Computed properties of ScAlTaVO8 (I-4)

This crystal was modelled from Sc2TaNbO8 (I-4; itself made from LaNbO4 by substitution) by replacing Nb by V, then replacing 50% of the Sc by Al in an ordered pattern.

Our DFT code relaxed the cell in r2SCAN, with our DFT code's soft PAW datasets, plane waves to 500 eV, Gaussian smearing of 0.02 eV. That geometry also served for the hybrid HSE06 (our DFT code). A copy was also relaxed with PBEsol (VASP).

Computing times, on virtual CPUs of a shared Intel Xeon (Granite Rapids) server
Method | k-points | One run
r2SCAN (our DFT code) | 8×8×8 | 2.3 min on 2 CPUs
r2SCAN (GPAW) | 8×8×8 | not given
PBEsol (VASP) | 8×8×8 | not given
mBJ (VASP) | 8×8×8 | not given
HSE06 (our DFT code) | 4×4×4 | 6.7 min on 1 CPU
One run is the wall time to compute the 12-atom cell from scratch, at fixed geometry with those k-points, plus any analysis of its bands, orbitals and charges, which differs between methods.

A machine-learned potential finds that this structure, once disturbed, distorts and gains at least 53 meV per atom.

data_ScAlTaVO8
_symmetry_space_group_name_H-M 'I-4'
_symmetry_Int_Tables_number 82
_cell_length_a 5.002
_cell_length_b 5.002
_cell_length_c 9.749
_cell_angle_alpha 90
_cell_angle_beta 90
_cell_angle_gamma 90
loop_
_atom_site_label
_atom_site_fract_x
_atom_site_fract_y
_atom_site_fract_z
O1 0.1603 0.2262 0.3952
O2 0.2184 0.1457 0.1398
Al1 0 0 0
Sc1 0 0.5 0.25
V1 0 0 0.5
Ta1 0.5 0 0.25

Property | r2SCAN | HSE06 | PBEsol
Band gap (eV) | 2.62 | 3.72 | 1.99
Formation energy (eV/atom) | −2.983 | n/a | −2.833
Volume per atom (Å³) | 10.16 | n/a | 9.98
Harmonic-mean electron mass (m_e) | 1.559 | n/a | 1.084
Harmonic-mean hole mass (m_e) | 1.46 | n/a | 1.50

In r2SCAN the gap is direct; the valence edge is mainly O p; the conduction edge is mainly V d.

At 0 K, the machine-learned potential PET-OMAD-S+D3(BJ) finds it unstable, with imaginary vibration at the zone centre (down to 78i cm⁻¹).